Computed properties of Rb2TeS (P3)

Rb2TeS was derived from Na2TeS (P3; itself made from NaS by substitution) by replacing Na by Rb.

Method
GPAW relaxed the cell in PBEsol, with GPAW's PBE PAW data sets, plane waves to 450 eV, Gaussian smearing of 0.1 eV. That geometry also served for the hybrid HSE06@PBE (GPAW). A copy was also relaxed with the machine-learned potential MACE-MPA-0.

Computing times, on virtual CPUs of a shared server
Method | k-points | One run
PBEsol (GPAW) | 3×3×4 | 2.4 min on 2 CPUs
MS2 (GPAW) | 3×3×4 | 5.1 min on 2 CPUs
HSE06@PBE (GPAW) | 2×2×2 | 70 s on 4 CPUs
MACE-MPA-0 | n/a | under 1 s on 1 CPU
One run is the wall time to compute the 12-atom cell from scratch, at fixed geometry with those k-points, plus any analysis of its bands, orbitals and charges, which differs between methods.

Spin-orbit coupling is left out of the properties listed below, though the crystal holds Te. The formation energy's elemental references include the S8 molecule.

Structure
The crystal is trigonal, P3 (No. 143), with a = 9.486 Å, c = 6.083 Å. Its sites are Rb 3d (0.3134, 0.0038, 0.018), 3d (0.0002, 0.6466, 0.494); S 1a (0, 0, 0.282), 1b (1/3, 2/3, 0.788), 1c (2/3, 1/3, 0.211); Te 1a (0, 0, 0.685), 1b (1/3, 2/3, 0.193), 1c (2/3, 1/3, 0.806). Rb has 3 S at 3.36 to 3.59 and 3 Te at 3.46 to 3.61 Å.

Properties
Property | Method and value
Band gap (eV) | PBEsol gives 0.86, HSE06@PBE gives 1.84
Formation energy (eV/atom) | PBEsol gives −0.845, MACE-MPA-0 gives −0.864
Volume per atom (Å³) | PBEsol gives 39.50, MACE-MPA-0 gives 42.42
Bulk modulus (GPa) | MACE-MPA-0 gives 14
Harmonic-mean electron mass (m_e) | PBEsol gives 0.357

In PBEsol the gap is indirect; the valence edge is mainly S p and Te p; the conduction edge is mainly Te p and S p.

Stability
At 0 K, MACE-MPA-0 finds no imaginary vibration in a supercell of 24 atoms.